ZrRu3B (Pm-3m)

This crystal was derived from TaRu3B (Pm-3m) by replacing Ta by Zr.

Method
r2SCAN: meta-GGA DFT (our DFT code), gave the structure
PBEsol: plane-wave DFT (our DFT code), relaxed for itself

Computing times, on virtual CPUs of a shared AMD EPYC server
Method | k-points | One run
r2SCAN (our DFT code) | 9×9×9 | 20 s on 1 CPU
PBEsol (our DFT code) | 9×9×9 | 11 s on 1 CPU
r2SCAN+rVV10 (VASP) | 9×9×9 | not given
MS1 (VASP) | 9×9×9 | not given
HSE06 (our DFT code) | 7×7×7 | 34 s on 2 CPUs
HSE03+SOC (our DFT code) | 7×7×7 | 79 s on 8 CPUs
PBEsol+DMFT (w2dynamics) | 16×16×16 | not given
One run is the wall time to compute the 5-atom cell from scratch, at fixed geometry with those k-points, plus any analysis of its bands, orbitals and charges, which differs between methods. DMFT's k-points and times are for primitive cells, which can have fewer atoms, and one run covers its bands and all the iterations of its loop.

The plasma energy is the unscreened one, from the bands' slopes on the Fermi surface, which was sampled on a fine grid of its own, and not on the k-mesh. It is not the plasmon's energy, which is shifted by transitions between bands. Among metals that have been measured, Drude fits to optical data mostly come within 10% of such values for simple and noble metals. They are up to about 40% lower for transition metals and their compounds, and lower still for strongly correlated ones. The resistivity is only the part that phonons cause in a perfect, ordered crystal, by the Boltzmann equation with harmonic phonons and no thermal expansion. In tests, half of 74 compounds measured 1.1 to 2 times r2SCAN's value, or 1.2 to 2.1 times PBEsol's, in part from their defects. A quarter measured more, carbides often several times as much, and a few about a third less than was computed.

Structure
The crystal is cubic (Pm-3m). Its primitive cell in fractional coordinates:
a, b, c = 4.103, 4.103, 4.103 Å; α, β, γ = 90°, 90°, 90°
B 0.5 0.5 0.5
Ru 0 0.5 0.5
Ru 0.5 0 0.5
Ru 0.5 0.5 0
Zr 0 0 0

Properties
Formation energy (eV/atom): r2SCAN gives −0.503, PBEsol gives −0.446
Volume per atom (Å³): r2SCAN gives 13.82, PBEsol gives 13.60
Resistivity from phonons at 300 K (mean over directions), in μΩ cm: r2SCAN gives 10.3, PBEsol gives 11.0
Drude plasma energy (mean over directions), in eV: r2SCAN gives 4.55, PBEsol gives 4.68

It has no band gap in r2SCAN, and the states at the Fermi level are mainly Ru d. It has none in HSE06 or HSE03+SOC either. Dynamical mean-field theory (PBEsol+DMFT in w2dynamics; U = 4.7 eV and J = 0.62 eV on Ru d) describes the paramagnet at 600 K. Such results depend on U and J. The paramagnet is a Fermi liquid. It has a mass enhancement of 1.2 and no large unscreened d moment.

Stability
At 0 K, r2SCAN finds no imaginary vibration in a supercell of 135 atoms.